Relaxed structures: CoNi5

In CoNi5, every Co atom was replaced by Mn, Ru or Ir. Each began in the structure of CoNi5, and the atoms and the lattice relaxed within its symmetry.

IrNi5 (Cmmm), held on the lattice of CoNi5, spin-polarized, relaxed in PBEsol (VASP):
{"group": "Cmmm", "cell": {"a": 3.46, "b": 10.39, "c": 3.466}, "sites": [["Ir", "2a", 0, 0, 0], ["Ni", "2c", 0, 0.5, 0.5], ["Ni", "4i", 0, 0.3311, 0], ["Ni", "4j", 0, 0.1692, 0.5]]}
